Relaxed structures from a DFT study of Sb on Ge's site in GeSi (F-43m)

They can include metastable forms and reference structures, such as a clean host or a free molecule. Learned potentials proposed many of the starting structures, and made any amorphous part.

A periodic cell (Ge26SbSi27, charge +1), relaxed in r2SCAN:
54
Lattice="-8.3202 0 8.3202 0 8.3202 8.3202 -8.3202 8.3202 0" pbc="T T T"
Ge -2.798 2.798 0.013
Ge -5.526 5.525 0.028
Ge -2.789 0.013 2.792
Ge -5.541 2.763 2.779
Ge -0.013 2.796 2.798
Ge -8.29 5.524 2.795
Ge -2.773 5.532 2.776
Ge -5.519 8.289 2.802
Si -4.158 4.155 4.161
Si -6.932 6.937 4.18
Si -9.7 9.706 4.17
Ge -5.53 0.011 5.529
Ge -8.306 2.798 5.52
Ge -5.543 5.531 5.547
Ge -0.026 5.526 5.527
Ge -11.093 5.554 5.549
Ge -2.801 8.292 5.518
Ge -11.097 11.083 5.545
Ge -8.318 8.319 5.556
Ge -5.551 11.093 5.55
Si -6.939 4.171 6.94
Si -9.706 6.939 6.934
Si -4.175 6.938 6.935
Si -12.474 9.705 6.94
Si -6.932 9.713 6.934
Si -9.706 12.467 6.934
Sb -8.323 0.024 8.317
Ge -5.523 2.797 8.308
Ge -2.791 5.526 8.295
Ge -8.32 5.554 8.321
Ge -11.086 8.319 8.321
Ge -5.553 8.32 8.32
Ge -8.32 11.085 8.321
Si -9.7 4.171 9.701
Si -12.462 6.937 9.708
Si -6.933 6.94 9.706
Si -9.708 9.712 9.708
Si -4.165 9.706 9.702
Si -12.477 12.493 9.716
Si -6.931 12.465 9.709
Si -15.15 9.8 9.812
Si -9.784 15.165 9.79
Ge -5.55 5.553 11.092
Ge -8.321 8.319 11.085
Ge -11.09 11.094 11.089
Si -9.706 6.938 12.464
Si -12.48 9.727 12.479
Si -6.938 9.704 12.472
Si -15.245 12.492 12.484
Si -9.718 12.493 12.477
Si -12.48 15.255 12.479
Si -9.811 9.806 15.146
Si -12.484 12.492 15.244
Si -15.173 15.165 15.175

A periodic cell (Ge63SbSi64, charge +1), relaxed in r2SCAN:
128
Lattice="-11.0936 0 11.0936 0 11.0936 11.0936 -11.0936 11.0936 0" pbc="T T T"
Ge -2.803 2.801 0.015
Ge -5.547 5.546 0.007
Ge -8.292 8.289 0.016
Ge -2.804 0.016 2.805
Ge -5.55 2.775 2.777
Ge -0.016 2.802 2.804
Ge -8.316 5.541 2.778
Ge -2.776 5.549 2.777
Ge -11.077 8.289 2.802
Ge -5.542 8.315 2.777
Ge -8.293 11.076 2.801
Si -4.16 4.159 4.16
Si -6.933 6.932 4.161
Si -9.707 9.705 4.173
Si -12.478 12.477 4.175
Ge -5.546 0.007 5.547
Ge -8.317 2.774 5.544
Ge -11.087 5.546 5.546
Ge -5.546 5.547 5.547
Ge -0.007 5.546 5.548
Ge -2.776 8.315 5.543
Ge -5.547 11.086 5.547
Ge -2.777 2.775 5.55
Ge -13.867 8.32 5.552
Ge -8.317 8.315 5.551
Ge -11.091 11.092 5.556
Ge -8.32 13.866 5.55
Si -6.933 4.159 6.933
Si -9.708 6.934 6.937
Si -4.16 6.932 6.934
Si -12.48 9.705 6.937
Si -6.935 9.706 6.936
Si -15.25 12.477 6.937
Si -9.705 12.48 6.937
Si -12.479 15.248 6.936
Ge -8.289 0.016 8.289
Ge -11.079 2.801 8.29
Ge -5.544 2.775 8.317
Ge -13.866 5.55 8.321
Ge -8.317 5.549 8.318
Ge -2.777 5.541 8.317
Ge -16.636 8.32 8.321
Ge -11.093 8.321 8.323
Ge -5.551 8.315 8.318
Ge -0.016 8.288 8.291
Ge -13.864 11.093 8.322
Ge -8.321 11.092 8.322
Ge -2.801 11.077 8.293
Ge -11.094 13.864 8.322
Ge -5.55 13.866 8.32
Ge -8.321 16.636 8.321
Si -9.707 4.17 9.708
Si -12.48 6.935 9.707
Si -6.936 6.934 9.709
Si -15.249 9.705 9.707
Si -9.707 9.707 9.707
Si -4.172 9.705 9.707
Si -18.012 12.477 9.709
Si -12.479 12.478 9.708
Si -6.936 12.48 9.705
Si -15.251 15.248 9.708
Si -9.705 15.249 9.706
Si -12.48 18.011 9.707
Ge -8.29 2.801 11.079
Ge -5.546 5.546 11.087
Ge -11.094 5.551 11.093
Ge -13.864 8.321 11.094
Ge -8.323 8.321 11.093
Ge -2.803 8.288 11.078
Ge -16.632 11.091 11.096
Ge -11.094 11.092 11.094
Ge -5.555 11.092 11.092
Ge -13.865 13.864 11.093
Ge -8.322 13.864 11.094
Ge -11.093 16.63 11.094
Sb -11.091 22.178 11.094
Si -12.479 4.17 12.479
Si -15.25 6.934 12.478
Si -9.707 6.935 12.479
Si -18.014 9.704 12.48
Si -12.479 9.707 12.479
Si -6.937 9.705 12.48
Si -15.25 12.48 12.481
Si -9.708 12.478 12.479
Si -4.174 12.477 12.478
Si -12.481 15.248 12.481
Si -6.935 15.249 12.479
Si -18.013 15.266 12.487
Si -15.267 18.013 12.488
Si -9.706 18.011 12.48
Si -20.706 12.575 12.575
Si -12.579 20.702 12.579
Ge -8.321 5.55 13.866
Ge -11.094 8.321 13.864
Ge -5.552 8.32 13.867
Ge -13.866 11.092 13.866
Ge -8.322 11.093 13.865
Ge -16.637 13.866 13.867
Ge -11.093 13.864 13.866
Ge -13.866 16.636 13.867
Si -9.707 9.705 15.25
Si -12.481 12.48 15.25
Si -12.478 6.934 15.25
Si -15.251 9.706 15.251
Si -18.015 12.485 15.265
Si -6.936 12.477 15.25
Si -9.707 15.248 15.252
Si -20.793 15.266 15.267
Si -15.254 15.253 15.254
Si -18.025 18.024 15.254
Si -12.487 18.014 15.266
Si -15.267 20.792 15.267
Ge -8.32 8.32 16.635
Ge -11.095 11.092 16.631
Ge -13.867 13.866 16.637
Ge -16.64 16.639 16.64
Si -12.48 9.705 18.014
Si -15.266 12.484 18.014
Si -9.709 12.477 18.013
Si -18.026 15.253 18.026
Si -12.486 15.266 18.014
Si -20.793 18.013 18.013
Si -15.254 18.024 18.026
Si -18.013 20.792 18.013
Si -12.573 12.574 20.707
Si -20.701 20.701 20.7
Si -15.267 15.266 20.794
Si -18.014 18.013 20.793

A periodic cell (Ge26SbSi27, charge +1), relaxed in HSE06:
54
Lattice="-8.3202 0 8.3202 0 8.3202 8.3202 -8.3202 8.3202 0" pbc="T T T"
Ge -2.798 2.798 0.013
Ge -5.526 5.525 0.028
Ge -2.789 0.013 2.792
Ge -5.541 2.763 2.779
Ge -0.013 2.796 2.798
Ge -8.29 5.524 2.795
Ge -2.773 5.532 2.776
Ge -5.519 8.289 2.802
Si -4.158 4.155 4.161
Si -6.932 6.937 4.18
Si -9.7 9.706 4.17
Ge -5.53 0.011 5.529
Ge -8.306 2.798 5.52
Ge -5.543 5.531 5.547
Ge -0.026 5.526 5.527
Ge -11.093 5.554 5.549
Ge -2.801 8.292 5.518
Ge -11.097 11.083 5.545
Ge -8.318 8.319 5.556
Ge -5.551 11.093 5.55
Si -6.939 4.171 6.94
Si -9.706 6.939 6.934
Si -4.175 6.938 6.935
Si -12.474 9.705 6.94
Si -6.932 9.713 6.934
Si -9.706 12.467 6.934
Sb -8.323 0.024 8.317
Ge -5.523 2.797 8.308
Ge -2.791 5.526 8.295
Ge -8.32 5.554 8.321
Ge -11.086 8.319 8.321
Ge -5.553 8.32 8.32
Ge -8.32 11.085 8.321
Si -9.7 4.171 9.701
Si -12.462 6.937 9.708
Si -6.933 6.94 9.706
Si -9.708 9.712 9.708
Si -4.165 9.706 9.702
Si -12.477 12.493 9.716
Si -6.931 12.465 9.709
Si -15.15 9.8 9.812
Si -9.784 15.165 9.79
Ge -5.55 5.553 11.092
Ge -8.321 8.319 11.085
Ge -11.09 11.094 11.089
Si -9.706 6.938 12.464
Si -12.48 9.727 12.479
Si -6.938 9.704 12.472
Si -15.245 12.492 12.484
Si -9.718 12.493 12.477
Si -12.48 15.255 12.479
Si -9.811 9.806 15.146
Si -12.484 12.492 15.244
Si -15.173 15.165 15.175

A periodic cell (Ge26SbSi27, net moment 1 μB), relaxed in HSE06:
54
Lattice="-8.3202 0 8.3202 0 8.3202 8.3202 -8.3202 8.3202 0" pbc="T T T"
Ge -2.797 2.792 0.015
Ge -5.527 5.522 0.024
Ge -2.791 0.007 2.793
Ge -0.014 2.791 2.797
Ge -8.294 5.523 2.795
Ge -2.772 5.532 2.775
Ge -5.522 8.287 2.799
Si -4.158 4.156 4.161
Si -6.931 6.94 4.177
Si -9.705 9.71 4.168
Ge -5.529 0.007 5.527
Ge -8.304 2.793 5.521
Ge -5.544 5.531 5.548
Ge -0.021 5.523 5.527
Ge -2.799 8.288 5.521
Ge -11.093 11.081 5.548
Ge -8.32 8.317 5.554
Ge -5.551 11.086 5.551
Si -6.937 4.176 6.939
Si -9.71 6.941 6.93
Si -4.172 6.94 6.936
Si -12.474 9.709 6.936
Si -6.932 9.715 6.935
Si -9.707 12.479 6.934
Sb -8.323 0.017 8.318
Ge -5.525 2.791 8.307
Ge -2.791 5.523 8.301
Ge -8.32 5.555 8.32
Ge -11.087 8.317 8.319
Ge -5.552 8.317 8.322
Ge -8.319 11.087 8.321
Si -9.702 4.176 9.703
Si -12.465 6.939 9.707
Si -6.929 6.942 9.71
Si -9.707 9.715 9.707
Si -4.165 9.71 9.706
Si -12.477 12.491 9.716
Si -6.93 12.478 9.709
Si -15.15 9.806 9.81
Si -9.793 15.173 9.799
Ge -8.318 8.318 11.086
Ge -11.09 11.087 11.089
Ge -5.545 11.081 11.095
Ge -13.867 13.865 11.094
Si -9.705 6.941 12.467
Si -12.48 9.725 12.48
Si -6.934 9.71 12.473
Si -15.244 12.491 12.484
Si -9.717 12.493 12.476
Si -12.48 15.258 12.48
Ge -11.094 13.864 13.866
Si -9.812 9.812 15.147
Si -12.484 12.492 15.245
Si -15.163 15.173 15.166

A periodic cell (Ge26SbSi27, charge +1), relaxed in DD-RSH-CAM:
54
Lattice="-8.3202 0 8.3202 0 8.3202 8.3202 -8.3202 8.3202 0" pbc="T T T"
Ge -2.798 2.798 0.013
Ge -5.526 5.525 0.028
Ge -2.789 0.013 2.792
Ge -5.541 2.763 2.779
Ge -0.013 2.796 2.798
Ge -8.29 5.524 2.795
Ge -2.773 5.532 2.776
Ge -5.519 8.289 2.802
Si -4.158 4.155 4.161
Si -6.932 6.937 4.18
Si -9.7 9.706 4.17
Ge -5.53 0.011 5.529
Ge -8.306 2.798 5.52
Ge -5.543 5.531 5.547
Ge -0.026 5.526 5.527
Ge -11.093 5.554 5.549
Ge -2.801 8.292 5.518
Ge -11.097 11.083 5.545
Ge -8.318 8.319 5.556
Ge -5.551 11.093 5.55
Si -6.939 4.171 6.94
Si -9.706 6.939 6.934
Si -4.175 6.938 6.935
Si -12.474 9.705 6.94
Si -6.932 9.713 6.934
Si -9.706 12.467 6.934
Sb -8.323 0.024 8.317
Ge -5.523 2.797 8.308
Ge -2.791 5.526 8.295
Ge -8.32 5.554 8.321
Ge -11.086 8.319 8.321
Ge -5.553 8.32 8.32
Ge -8.32 11.085 8.321
Si -9.7 4.171 9.701
Si -12.462 6.937 9.708
Si -6.933 6.94 9.706
Si -9.708 9.712 9.708
Si -4.165 9.706 9.702
Si -12.477 12.493 9.716
Si -6.931 12.465 9.709
Si -15.15 9.8 9.812
Si -9.784 15.165 9.79
Ge -5.55 5.553 11.092
Ge -8.321 8.319 11.085
Ge -11.09 11.094 11.089
Si -9.706 6.938 12.464
Si -12.48 9.727 12.479
Si -6.938 9.704 12.472
Si -15.245 12.492 12.484
Si -9.718 12.493 12.477
Si -12.48 15.255 12.479
Si -9.811 9.806 15.146
Si -12.484 12.492 15.244
Si -15.173 15.165 15.175

A periodic cell (Ge26SbSi27, net moment 1 μB), relaxed in DD-RSH-CAM:
54
Lattice="-8.3202 0 8.3202 0 8.3202 8.3202 -8.3202 8.3202 0" pbc="T T T"
Ge -2.797 2.792 0.015
Ge -5.527 5.522 0.024
Ge -2.791 0.007 2.793
Ge -0.014 2.791 2.797
Ge -8.294 5.523 2.795
Ge -2.772 5.532 2.775
Ge -5.522 8.287 2.799
Si -4.158 4.156 4.161
Si -6.931 6.94 4.177
Si -9.705 9.71 4.168
Ge -5.529 0.007 5.527
Ge -8.304 2.793 5.521
Ge -5.544 5.531 5.548
Ge -0.021 5.523 5.527
Ge -2.799 8.288 5.521
Ge -11.093 11.081 5.548
Ge -8.32 8.317 5.554
Ge -5.551 11.086 5.551
Si -6.937 4.176 6.939
Si -9.71 6.941 6.93
Si -4.172 6.94 6.936
Si -12.474 9.709 6.936
Si -6.932 9.715 6.935
Si -9.707 12.479 6.934
Sb -8.323 0.017 8.318
Ge -5.525 2.791 8.307
Ge -2.791 5.523 8.301
Ge -8.32 5.555 8.32
Ge -11.087 8.317 8.319
Ge -5.552 8.317 8.322
Ge -8.319 11.087 8.321
Si -9.702 4.176 9.703
Si -12.465 6.939 9.707
Si -6.929 6.942 9.71
Si -9.707 9.715 9.707
Si -4.165 9.71 9.706
Si -12.477 12.491 9.716
Si -6.93 12.478 9.709
Si -15.15 9.806 9.81
Si -9.793 15.173 9.799
Ge -8.318 8.318 11.086
Ge -11.09 11.087 11.089
Ge -5.545 11.081 11.095
Ge -13.867 13.865 11.094
Si -9.705 6.941 12.467
Si -12.48 9.725 12.48
Si -6.934 9.71 12.473
Si -15.244 12.491 12.484
Si -9.717 12.493 12.476
Si -12.48 15.258 12.48
Ge -11.094 13.864 13.866
Si -9.812 9.812 15.147
Si -12.484 12.492 15.245
Si -15.163 15.173 15.166
